Relaxed structures: GaN

In GaN, a fraction x of the Ga atoms was replaced by Al. Every composition used one cell of 16 atoms with 8 of these sites, and the atoms and the lattice relaxed.

Al3Ga5N8 (I-4m2), relaxed in PBEsol (Quantum ESPRESSO):
{"group": "I-4m2", "cell": {"a": 6.302, "c": 8.894}, "sites": [["Al", "2a", 0, 0, 0], ["Al", "4f", 0, 0.5, 0.5005], ["Ga", "2b", 0, 0, 0.5], ["Ga", "8h", 0.2498, 0.2502, 0.75], ["N", "8i", 0, 0.2501, 0.8801], ["N", "8i", 0, 0.2551, 0.3776]]}
